Crystal record: As4O4SSe (Cmmm)

As4O4SSe was derived from Bi4O4SSe (Cmmm; itself made from Bi2O2Se by substitution) by replacing Bi by As.

How was it computed?
PBEsol: plane-wave DFT (VASP), gave the structure
MACE-MPA-0: machine-learned potential, relaxed for itself

Computing times, on virtual CPUs of a shared server
Method | k-points | One run
PBEsol (VASP) | 7×7×6 | 4.2 min on 1 CPU
MACE-MPA-0 | n/a | under 1 s on 1 CPU
One run is the wall time to compute the 10-atom cell from scratch, at fixed geometry with those k-points, plus any analysis of its bands, orbitals and charges, which differs between methods.

A machine-learned potential finds that this structure, once disturbed, distorts and gains at least 272 meV per atom. The formation energy's elemental references include the S8 molecule.

Where are the atoms?
The crystal is orthorhombic (Cmmm). Its primitive cell in POSCAR format:
As4O4SSe
1.0
3.9028 4.5081 0
-5.9626 0.046 0
0 0 4.9999
O S Se As
4 1 1 4
Direct
0 0.5 0.7494
0.5 0 0.7494
0.5 0 0.2506
0 0.5 0.2506
0.5 0.5 0.5
0 0 0
0.3542 0.6458 0
0.6458 0.3542 0
0.8535 0.1465 0.5
0.1465 0.8535 0.5

What does the calculation predict?
Property | PBEsol | MACE-MPA-0
Formation energy (eV/atom) | −0.591 | −0.549
Volume per atom (Å³) | 13.53 | 14.13

It has no band gap in PBEsol.

What is known of its stability?
At 0 K, MACE-MPA-0 finds it unstable, with imaginary vibration at the zone centre (down to 120i cm⁻¹).